Relaxed structures: BaH5O3Br

In BaH5O3Br, one O atom in 12 (1-fold site) was replaced by N, F or Cl. All runs used one cell of 40 atoms, in which the atoms and the lattice relaxed.

BaH5O3Br (P4/nmm), relaxed in r2SCAN+D3(BJ):
{"group": "P4/nmm", "origin": 2, "cell": {"a": 4.556, "c": 11.663}, "sites": [["Ba", "2c", 0.25, 0.25, 0.1927], ["Br", "2c", 0.25, 0.25, 0.9021], ["H", "2c", 0.25, 0.25, 0.4818], ["H", "8i", 0.071, 0.75, 0.38], ["O", "2c", 0.25, 0.25, 0.5641], ["O", "4f", 0.25, 0.75, 0.3295]]}

BaH5O3Br (P4/nmm), relaxed in rVV10:
{"group": "P4/nmm", "origin": 2, "cell": {"a": 4.602, "c": 11.731}, "sites": [["Ba", "2c", 0.25, 0.25, 0.8086], ["Br", "2c", 0.25, 0.25, 0.0968], ["H", "2c", 0.25, 0.25, 0.5176], ["H", "8i", 0.0713, 0.75, 0.6216], ["O", "2c", 0.25, 0.25, 0.4348], ["O", "4f", 0.25, 0.75, 0.3273]]}

BaH5O3Br (P4/nmm), relaxed in r2SCAN+D3(BJ)-ATM:
{"group": "P4/nmm", "origin": 2, "cell": {"a": 4.563, "c": 11.668}, "sites": [["Ba", "2c", 0.25, 0.25, 0.8071], ["Br", "2c", 0.25, 0.25, 0.0979], ["H", "2c", 0.25, 0.25, 0.518], ["H", "8i", 0.0712, 0.75, 0.62], ["O", "2c", 0.25, 0.25, 0.4357], ["O", "4f", 0.25, 0.75, 0.3295]]}

N substituting for O (1-fold site) in BaH5O3Br (P4/nmm), 1 in 12, spin-polarized, relaxed in r2SCAN+D3(BJ):
40
Lattice="-4.5254 4.6135 0.0149 -4.5266 -4.6134 -0.0412 4.5601 0.0712 11.7231" pbc="T T T"
Br -4.497 -2.304 1.155
Br -4.544 2.312 1.184
Ba -6.783 0.002 2.218
Ba -2.262 -0.006 2.243
O -2.267 2.292 3.81
O -2.269 -2.315 3.854
O -4.526 -0.016 3.877
O -0.001 -0.014 3.887
H -3.075 -2.325 4.447
H -1.463 -2.327 4.448
H -3.083 2.274 4.402
H -1.454 2.279 4.408
H -4.531 -0.834 4.459
H -0.012 -0.837 4.465
H -4.52 0.797 4.465
H -0.019 0.802 4.475
O -4.573 -2.333 5.099
O -4.496 2.29 5.121
H -2.412 4.306 5.356
H -2.183 0.025 5.651
H -0.154 2.25 6.095
H -4.418 2.279 6.079
N 2.286 -0.102 6.326
O -2.198 -0.032 6.609
H -2.2 3.584 6.869
H -2.204 -3.051 7.189
H -2.206 -1.456 7.211
H -3.552 0.1 7.258
H -0.863 0.099 7.278
H -5.157 0.157 7.253
H 0.748 0.179 7.31
H -2.209 1.628 7.498
O -2.205 -2.285 7.8
O -4.391 0.146 7.85
O -0.033 0.144 7.889
O -2.201 2.44 8.032
Ba 0.136 -2.195 9.456
Ba -0.031 2.428 9.485
Br -2.215 0.026 10.604
Br 2.31 0.154 10.607

N substituting for O (1-fold site) in BaH5O3Br (P4/nmm), 1 in 12, spin-polarized, relaxed in rVV10:
40
Lattice="-4.654 4.6307 0.0584 -4.6237 -4.6005 0.058 4.489 -0.0146 11.6587" pbc="T T T"
Br -4.613 -2.309 1.201
Br -4.644 2.314 1.218
Ba -6.932 0.008 2.33
Ba -2.294 -0.004 2.257
O 0.046 -0.013 3.841
O -2.284 -2.313 3.871
O -4.588 0.001 3.87
O -2.294 2.301 3.865
H 0.021 -0.839 4.437
H 0.011 0.813 4.434
H -3.109 -2.294 4.465
H -1.462 -2.314 4.468
H -4.602 -0.819 4.469
H -4.604 0.823 4.469
H -3.12 2.294 4.46
H -1.474 2.303 4.466
O -4.598 2.308 5.148
O -4.589 -2.307 5.154
H 1.914 0.054 5.531
H -2.46 -0.01 5.665
H -4.543 -2.257 6.124
H -4.53 2.257 6.116
N 2.255 0.022 6.49
O -2.448 -0.025 6.635
H -2.354 -3.653 7.088
H -2.687 3.8 7.085
H -2.521 -1.626 7.349
H -5.398 -0.044 7.276
H -1.162 0.001 7.308
H 0.459 0.121 7.347
H -3.79 0.004 7.363
H -2.482 1.62 7.399
O -4.651 0.005 7.935
O -0.314 0.016 7.94
O -2.556 -2.39 7.997
O -2.529 2.386 8.034
Ba -0.164 -2.32 9.445
Ba -0.221 2.324 9.483
Br -2.487 -0.019 10.619
Br 2.146 0.003 10.578

N substituting for O (1-fold site) in BaH5O3Br (P4/nmm), 1 in 12, spin-polarized, relaxed in r2SCAN+D3(BJ)-ATM:
40
Lattice="-4.5324 4.6211 0.0129 -4.5326 -4.6199 -0.0417 4.5696 0.0687 11.7629" pbc="T T T"
Br -4.502 -2.307 1.155
Br -4.551 2.315 1.184
Ba -6.793 0.003 2.221
Ba -2.265 -0.006 2.247
O -2.27 2.296 3.812
O -2.271 -2.318 3.859
O -4.534 -0.017 3.88
O -0.001 -0.015 3.893
H -3.086 2.277 4.404
H -1.456 2.282 4.41
H -3.077 -2.328 4.452
H -1.465 -2.331 4.453
H -4.539 -0.834 4.462
H -0.012 -0.838 4.47
H -4.527 0.797 4.468
H -0.019 0.801 4.48
O -4.58 -2.336 5.101
O -4.502 2.292 5.123
H -2.406 4.308 5.386
H -2.187 0.018 5.686
H -4.424 2.278 6.081
H -0.158 2.255 6.098
N 2.291 -0.104 6.358
O -2.2 -0.034 6.644
H -2.199 3.591 6.901
H -2.207 -3.054 7.223
H -2.205 -1.46 7.247
H -3.554 0.099 7.291
H -0.862 0.097 7.312
H -5.16 0.157 7.289
H 0.749 0.178 7.341
H -2.209 1.632 7.533
O -2.204 -2.289 7.835
O -4.393 0.147 7.884
O -0.031 0.142 7.921
O -2.199 2.444 8.067
Ba 0.141 -2.199 9.491
Ba -0.028 2.43 9.52
Br -2.214 0.025 10.641
Br 2.317 0.152 10.645

F substituting for O (1-fold site) in BaH5O3Br (P4/nmm), 1 in 12, relaxed in r2SCAN+D3(BJ):
40
Lattice="-4.6037 4.6237 0.062 -4.606 -4.6259 -0.0893 4.6393 0.1902 12.2659" pbc="T T T"
Br -4.677 -2.396 1.077
Br -4.52 2.231 1.166
Ba -2.293 -0.195 1.988
Ba -6.92 -0.064 2.234
O -2.305 -2.413 3.701
O -4.442 -0.063 3.67
O -0.206 0.062 3.743
H -3.152 -2.395 4.265
H -1.554 -2.398 4.324
H -4.457 -0.881 4.25
H -4.451 0.696 4.293
H -0.158 0.922 4.299
H -0.217 -0.656 4.397
O -4.569 -2.356 4.931
O -2.322 3.4 4.916
H -1.466 2.875 5.001
H -3.643 2.54 5.221
O -4.572 2.155 5.289
H -2.289 4.049 5.663
H -4.373 -2.46 5.873
H -2.241 0.251 6.235
H -4.738 1.988 6.234
F 2.369 0.233 7.058
O -2.25 0.231 7.202
H -2.257 -2.872 7.725
H -2.25 -1.264 7.78
H -5.332 0.187 7.793
H -3.719 0.199 7.814
H -0.776 0.211 7.821
H 0.832 0.21 7.8
H -2.244 1.69 7.842
H -2.244 3.302 7.864
O -2.25 -2.105 8.341
O -4.551 0.201 8.392
O 0.054 0.205 8.4
O -2.248 2.508 8.441
Ba 0.045 -2.135 9.956
Ba 0.054 2.486 10.03
Br 2.35 0.153 10.986
Br -2.256 0.168 11.071

F substituting for O (1-fold site) in BaH5O3Br (P4/nmm), 1 in 12, relaxed in rVV10:
40
Lattice="-4.6385 4.6679 0.0577 -4.6413 -4.6707 -0.0794 4.667 0.1722 12.3342" pbc="T T T"
Br -4.723 -2.419 1.086
Br -4.545 2.252 1.167
Ba -2.311 -0.202 1.987
Ba -6.974 -0.06 2.249
O -2.314 -2.432 3.701
O -4.461 -0.05 3.679
O -0.222 0.066 3.749
H -3.165 -2.413 4.281
H -1.548 -2.413 4.325
H -4.476 -0.873 4.272
H -4.478 0.721 4.309
H -0.164 0.934 4.315
H -0.236 -0.663 4.41
O -2.341 3.433 4.921
O -4.598 -2.375 4.959
H -1.475 2.9 5.017
H -3.675 2.573 5.239
O -4.618 2.183 5.295
H -2.314 4.082 5.684
H -4.399 -2.486 5.911
H -4.803 2.018 6.248
H -2.265 0.223 6.274
F 2.373 0.203 7.105
O -2.274 0.206 7.252
H -2.283 -2.931 7.786
H -2.276 -1.306 7.837
H -5.386 0.165 7.859
H -3.76 0.176 7.875
H -0.785 0.186 7.882
H 0.837 0.184 7.866
H -2.268 1.685 7.899
H -2.269 3.313 7.926
O -2.276 -2.154 8.409
O -4.597 0.175 8.466
O 0.049 0.18 8.474
O -2.271 2.508 8.51
Ba 0.036 -2.18 10.024
Ba 0.05 2.485 10.093
Br 2.36 0.129 11.059
Br -2.279 0.15 11.162

F substituting for O (1-fold site) in BaH5O3Br (P4/nmm), 1 in 12, relaxed in r2SCAN+D3(BJ)-ATM:
40
Lattice="-4.6046 4.6273 0.0643 -4.6061 -4.6286 -0.0997 4.6502 0.2053 12.355" pbc="T T T"
Br -4.678 -2.402 1.066
Br -4.52 2.228 1.163
Ba -2.295 -0.201 1.983
Ba -6.923 -0.071 2.24
O -2.309 -2.42 3.696
O -4.445 -0.071 3.663
O -0.209 0.057 3.741
H -4.461 -0.89 4.243
H -3.158 -2.402 4.257
H -1.559 -2.404 4.321
H -4.447 0.687 4.287
H -0.164 0.917 4.298
H -0.218 -0.662 4.394
O -4.579 -2.366 4.921
H -1.475 2.896 5.041
O -2.327 3.428 4.97
O -4.57 2.141 5.292
H -3.649 2.545 5.253
H -2.286 4.068 5.723
H -4.372 -2.476 5.861
H -4.761 1.967 6.23
H -2.225 0.274 6.32
F 2.387 0.251 7.132
O -2.234 0.255 7.286
H -2.242 -2.852 7.797
H -2.235 -1.243 7.858
H -5.317 0.209 7.87
H -3.705 0.222 7.895
H -0.759 0.233 7.904
H 0.849 0.231 7.88
H -2.23 1.714 7.924
H -2.229 3.326 7.944
O -2.236 -2.087 8.415
O -4.538 0.222 8.47
O 0.071 0.226 8.481
O -2.233 2.533 8.521
Ba 0.058 -2.118 10.03
Ba 0.067 2.506 10.113
Br 2.362 0.169 11.073
Br -2.243 0.184 11.157

Cl substituting for O (1-fold site) in BaH5O3Br (P4/nmm), 1 in 12, relaxed in r2SCAN+D3(BJ):
40
Lattice="-4.6838 4.6402 0.1845 -4.6711 -4.6277 0.1722 4.2129 0.0095 12.8444" pbc="T T T"
Br -4.598 2.253 1.34
Br -4.596 -2.202 1.353
Ba -2.119 0.027 2.121
Ba -6.933 0.008 2.53
O 0.157 -0.001 3.716
O -2.209 -2.157 3.766
O -2.336 2.157 3.84
H -1.372 -2.162 4.319
H 0.152 -0.855 4.272
H 0.152 0.747 4.343
H -2.953 -2.166 4.409
H -3.193 2.195 4.402
H -1.609 2.128 4.485
O -5.589 0.015 5.03
H -5.091 0.899 5.123
O -4.544 2.37 5.115
O -4.408 -2.289 5.385
H -4.754 -1.351 5.364
H -6.247 0.03 5.755
H -4.409 2.605 6.044
H -4.214 -2.521 6.309
Cl 1.645 0.041 7.075
H -2.956 0.065 7.244
O -2.967 0.044 8.213
H 0.048 0.036 8.548
H -2.926 -2.965 8.694
H -2.95 3.045 8.689
H -2.931 -1.394 8.819
H -5.972 0.046 8.766
H -4.396 0.047 8.844
H -1.512 0.041 8.766
H -2.944 1.477 8.827
O -0.622 0.036 9.26
O -2.91 -2.253 9.363
O -5.239 0.048 9.412
O -2.927 2.339 9.365
Ba -0.517 -2.28 10.821
Ba -0.527 2.356 10.819
Br 1.865 0.035 11.708
Br -2.838 0.041 11.976

Cl substituting for O (1-fold site) in BaH5O3Br (P4/nmm), 1 in 12, relaxed in rVV10:
40
Lattice="-4.7156 4.6715 0.1956 -4.704 -4.6599 0.179 4.2187 0.016 12.8779" pbc="T T T"
Br -4.625 2.264 1.346
Br -4.623 -2.212 1.355
Ba -2.127 0.026 2.116
Ba -6.971 0.007 2.56
O 0.165 0.007 3.713
O -2.231 -2.156 3.782
O -2.345 2.153 3.853
H -1.389 -2.161 4.348
H 0.159 -0.849 4.287
H 0.154 0.772 4.34
H -2.988 -2.167 4.429
H -3.207 2.198 4.431
H -1.603 2.124 4.501
O -5.635 0.012 5.092
H -5.126 0.902 5.19
O -4.568 2.393 5.162
O -4.444 -2.317 5.414
H -4.796 -1.368 5.425
H -6.305 0.031 5.822
H -4.418 2.645 6.097
H -4.237 -2.587 6.338
Cl 1.62 0.048 7.094
H -3.011 0.068 7.23
O -3.015 0.049 8.21
H 0.035 0.044 8.574
H -2.973 -2.991 8.727
H -2.998 3.082 8.72
H -2.978 -1.403 8.835
H -1.542 0.048 8.776
H -6.053 0.053 8.799
H -2.99 1.497 8.842
H -4.461 0.053 8.86
O -0.649 0.046 9.289
O -2.956 -2.263 9.398
O -5.305 0.055 9.446
O -2.972 2.362 9.398
Ba -0.543 -2.287 10.853
Ba -0.554 2.379 10.853
Br 1.855 0.041 11.735
Br -2.88 0.048 12.037

Cl substituting for O (1-fold site) in BaH5O3Br (P4/nmm), 1 in 12, relaxed in r2SCAN+D3(BJ)-ATM:
40
Lattice="-4.6881 4.6436 0.187 -4.6749 -4.6305 0.174 4.2125 0.0102 12.8947" pbc="T T T"
Br -4.601 2.255 1.342
Br -4.599 -2.202 1.356
Ba -2.118 0.027 2.123
Ba -6.938 0.009 2.541
O 0.159 -0.001 3.722
O -2.209 -2.156 3.77
O -2.339 2.157 3.844
H -1.371 -2.162 4.323
H 0.153 -0.856 4.277
H -2.953 -2.163 4.413
H 0.152 0.747 4.35
H -3.199 2.194 4.405
H -1.614 2.13 4.49
O -5.608 0.016 5.054
H -5.106 0.896 5.141
O -4.547 2.37 5.12
O -4.407 -2.288 5.394
H -4.76 -1.354 5.383
H -6.26 0.033 5.784
H -4.407 2.606 6.048
H -4.21 -2.526 6.316
Cl 1.642 0.045 7.113
H -2.963 0.063 7.298
O -2.973 0.045 8.267
H 0.044 0.037 8.593
H -2.934 -2.965 8.741
H -2.957 3.048 8.735
H -5.98 0.049 8.813
H -1.516 0.041 8.815
H -2.939 -1.394 8.871
H -4.404 0.049 8.896
H -2.95 1.48 8.877
O -0.624 0.037 9.307
O -2.917 -2.255 9.412
O -2.934 2.344 9.412
O -5.248 0.05 9.461
Ba -0.52 -2.28 10.869
Ba -0.531 2.359 10.867
Br 1.863 0.035 11.758
Br -2.843 0.043 12.028
